Triclinic Ag2CdGeS2TeSe from first principles

Ag2CdGeS2TeSe was derived from Cu2CdGeS2Te2 (C2) by replacing Cu by Ag, then replacing 50% of the Te by Se in an ordered pattern.

How was it computed?
The geometry is from HSE06 (our DFT code, 420 eV cutoff). Values from r2SCAN (our DFT code) follow a separate relaxation.

Computing times, on virtual CPUs of a shared AMD EPYC server
Method | k-points | One run
HSE06 (our DFT code) | 3×3×3 | 2 min on 1 CPU
r2SCAN (our DFT code) | 5×5×5 | 3 min on 1 CPU
MS2 (GPAW) | 5×5×5 | not given
DD-RSH-CAM (our DFT code) | 3×3×3 | 1.8 min on 1 CPU
One run is the wall time to compute the 8-atom cell from scratch, at fixed geometry with those k-points, plus any analysis of its bands, orbitals and charges, which differs between methods. One run of DD-RSH-CAM (our DFT code) leaves out the run for its permittivity. Semilocal runs correct the energies, forces and stresses of HSE06 (our DFT code) for a coarse k-mesh, and a single run's time leaves them out.

Spin-orbit coupling is left out of the properties listed below, though the crystal holds Te. The formation energy's elemental references include the S8 molecule. The HSE06 k-mesh is coarse, which can put its gap about 0.05 eV off.

Where are the atoms?
The crystal is triclinic (P1). Its primitive cell in POSCAR format:
Ag2CdGeS2TeSe
1.0
6.6959 -2.9335 0.1528
6.6903 2.9228 0.2166
-2.6136 0.0601 5.2541
S Ag Ge Cd Se Te
2 2 1 1 1 1
Direct
0.8797 0.3479 0.3871
0.6565 0.1333 0.6267
0.2635 0.2247 0.2859
0.7292 0.7602 0.6967
0.9786 0.0288 0.5112
0.5062 0.5009 0.9984
0.3404 0.9066 0.847
0.0901 0.6534 0.147

What does the calculation predict?
Property | Method and value
Band gap (eV) | HSE06 gives 1.07, r2SCAN gives 0.48
Formation energy (eV/atom) | HSE06 gives −0.378, r2SCAN gives −0.360
Volume per atom (Å³) | HSE06 gives 26.09, r2SCAN gives 25.78

Local-orbital LDA in the program CP2K disagrees on the band gap, giving 0.00 eV. PBEsol in our DFT code disagrees on the band gap, giving 0.05 eV. TM in the program VASP has no result, as its relaxation didn't settle in 14 steps.

What is known of its stability?
At 0 K, HSE06 finds no imaginary vibration at the zone centre. Its HSE06 energy of mixing from Ag2CdGeS2Te2 and Ag2CdGeS2Se2 in the C2 structure is +4 meV/atom.